Relaxed structures: Cr2AlNbSe6

In Cr2AlNbSe6, every Nb atom was replaced by V, Sb or Ta. Each began in the structure of Cr2AlNbSe6, and the atoms and the lattice relaxed within its symmetry.

Cr2AlVSe6 (R3), held on the lattice of Cr2AlNbSe6, spin-polarized, relaxed in PBEsol (VASP):
{"group": "R3", "cell": {"a": 6.356, "c": 16.805}, "sites": [["Al", "3a", 0, 0, 0.9751], ["Cr", "3a", 0, 0, 0.3233], ["Cr", "3a", 0, 0, 0.6497], ["Se", "9b", 0.0024, 0.6613, 0.3989], ["Se", "9b", 0.0049, 0.3473, 0.9017], ["V", "3a", 0, 0, 0.15]]}
